Relaxed structures: SiO2

Films of SiO2 with (0001) faces were cut to different thicknesses. Each has the bulk's composition, and bare surfaces. The in-plane lattice was held at the bulk's, and all atoms relaxed.

SiO2 (P3221), relaxed in AM05 (SIESTA):
{"group": "P3_221", "cell": {"a": 4.874, "c": 5.376}, "sites": [["O", "6c", 0.1237, 0.7182, 0.5612], ["Si", "3a", 0, 0.4618, "1/3"]]}

The (0001) surface of SiO2 (P3221), 10.9 Å film, relaxed in r2SCAN (VASP):
18
Lattice="4.925 0 0 -2.4625 4.2652 0 0 0 23.392" pbc="T T F"
O 0.602 1.654 6.684
Si -0.663 1.807 7.5
O 3.236 0.663 7.907
O -1.129 3.133 8.302
Si 2.203 0.056 8.976
O 1.204 1.163 9.62
O 0.616 3.677 10.189
Si 1.154 2.285 10.798
O 2.626 2.497 11.423
O 0.163 1.768 11.969
Si 3.617 1.98 12.594
O 3.079 0.588 13.203
O -1.258 3.102 13.772
Si -0.26 4.209 14.416
O 1.334 1.133 15.09
O 0.773 3.602 15.485
Si 1.8 2.459 15.892
O 3.065 2.612 16.708

The (0001) surface of SiO2 (P3221), 12.7 Å film, relaxed in r2SCAN (VASP):
21
Lattice="4.925 0 0 -2.4625 4.2652 0 0 0 25.2094" pbc="T T F"
O 0.729 1.724 6.681
Si -0.533 1.878 7.502
O 3.368 0.734 7.914
O -1 3.205 8.301
Si 2.327 0.13 8.977
O 1.327 1.24 9.613
O 0.73 3.751 10.199
Si 1.266 2.353 10.8
O 2.731 2.562 11.437
O 0.266 1.824 11.956
Si -1.191 2.063 12.605
O 3.212 0.682 13.254
O -1.122 3.181 13.772
Si 2.254 0.08 14.409
O 1.312 1.243 15.01
O 0.725 3.736 15.596
Si 1.186 2.315 16.232
O 2.649 2.469 16.909
O 0.143 1.716 17.295
Si 3.565 1.401 17.708
O 3.067 0.23 18.528
